Trigonal Zn6SeSTe4 from first principles

This crystal was built from Cd3SeTe2 (P31m; itself made from CdTe by substitution) by replacing 50% of the Se by S in an ordered pattern, then replacing Cd by Zn.

How was it computed?
The geometry is from r2SCAN (VASP, 450 eV cutoff) under symmetry constraints. Single-point runs followed with the hybrid HSE06@PBE (GPAW). Values from LDA (VASP) follow a separate relaxation.

Computing times, on virtual CPUs of a shared server
Method | k-points | One run
r2SCAN (VASP) | 4×4×4 | not given
r2SCAN (GPAW) | 4×4×4 | 5.1 min on 8 CPUs
LDA (VASP) | 4×4×4 | not given
TPSS (VASP) | 4×4×4 | not given
HSE06@PBE (GPAW) | 2×2×2 | 1.7 min on 2 CPUs
One run is the wall time to compute the 12-atom cell from scratch, at fixed geometry with those k-points, plus any analysis of its bands, orbitals and charges, which differs between methods.

Spin-orbit coupling is left out of the properties listed below, though the crystal holds Te. The formation energy's elemental references include the S8 molecule.

Where are the atoms?
Trigonal, P3 (No. 143), with a = 7.234 Å, c = 6.866 Å
S 1b (1/3, 2/3, 0.876)
Se 1c (2/3, 1/3, 0.877)
Zn 3d (0.0115, 0.3611, 0.986), 1b (1/3, 2/3, 0.534), 1c (2/3, 1/3, 0.519), 1a (0, 0, 0.491)
Te 3d (0.0035, 0.3427, 0.373), 1a (0, 0, 0.874)

What is known of its stability?
At 0 K, the machine-learned potential SevenNet-l3i5 finds no imaginary vibration in a supercell of 24 atoms.

What does the calculation predict?
Band gap (eV): r2SCAN gives 1.26, HSE06@PBE gives 1.59, LDA gives 0.74
Formation energy (eV/atom): r2SCAN gives −0.645, LDA gives −0.485
Volume per atom (Å³): r2SCAN gives 25.93, LDA gives 24.62
Harmonic-mean electron mass (m_e): r2SCAN gives 0.146, LDA gives 0.111
Harmonic-mean hole mass (m_e): r2SCAN gives 0.29, LDA gives 0.23

In r2SCAN the gap is direct; the valence edge is mainly Te p.